Cubic LaCo4Sb12 from first principles

The starting structure is that of NdFe4Sb12 (Im-3), with Fe replaced by Co, and Nd replaced by La.

Method
VASP relaxed the atoms and the lattice in PBE, with PBE PAW potentials (Co, Sb, La), a 520 eV cutoff, Gaussian smearing of 0.1 eV and 4×4×4 k-points along the computed cell's own vectors. The spins are collinear and spin–orbit coupling is left out, so no moment has an orbital part. An atom's moment is the part within a sphere round it, so the atoms' moments needn't add up to the cell's.

Computing times, on virtual CPUs of a shared server
Method | k-points | Work | Runs | Total CPU time
PBE (VASP) | 4×4×4 | 1 cell of 17 atoms, relaxed | 4 | 1.8 h
A total includes any relaxation, mostly from another method's geometry, and further runs for band edges, spin states, other properties or references, whose cells and meshes can differ.

The PBE formation energy is against the pure elements, each relaxed by the same method, and has no fitted corrections. In a test on known compounds, such values lay typically 0.05 eV per atom from measured enthalpies, and over 0.18 in one case of ten. It doesn't show whether the crystal is stable against other compounds.

Structure
The crystal is cubic (Im-3). Its 17-atom cell in extended XYZ format, in Å:
17
Lattice="-4.6069 4.6069 4.6069 4.6069 -4.6069 4.6069 4.6069 4.6069 -4.6069" pbc="T T T"
Co 2.303 2.303 2.303
Co 2.303 2.303 -2.303
Co -2.303 2.303 2.303
Co 2.303 -2.303 2.303
Sb 1.524 3.116 4.607
Sb 3.083 1.491 0
Sb 1.491 0 6.131
Sb 4.607 -1.524 3.116
Sb 3.116 4.607 1.524
Sb 0 6.131 1.491
Sb 3.116 4.607 -1.524
Sb 4.607 1.524 3.116
Sb 0 3.083 1.491
Sb 1.491 0 3.083
Sb 6.131 1.491 0
Sb -1.524 3.116 4.607
La 0 0 0

Spin moments in μB, in the same order of atoms:
PBE: 0.00 0.00 0.00 0.00 0.00 0.00 0.00 0.00 0.00 0.00 0.00 0.00 0.00 0.00 0.00 0.00 0.00

Results
Property | Method and value
Net spin moment of the 17-atom cell | PBE gives 0.01 μB
Formation energy | PBE gives −0.265 eV/atom
Volume | PBE gives 23.01 Å³ per atom

In PBE the state given has no atom with a moment of 0.1 μB or more, and no gap or one of under 0.1 eV. Its spins started with sizes of 2.5 μB on Co. The crystal was first relaxed from a start with parallel spins, and two other patterns of signs were then tried at that geometry. Both ended with much the same moments as the first. An order that wasn't tried may lie lower. The relaxation kept the symmetry of the atoms and their starting spins. Any distortions of under 0.02 Å were then averaged out.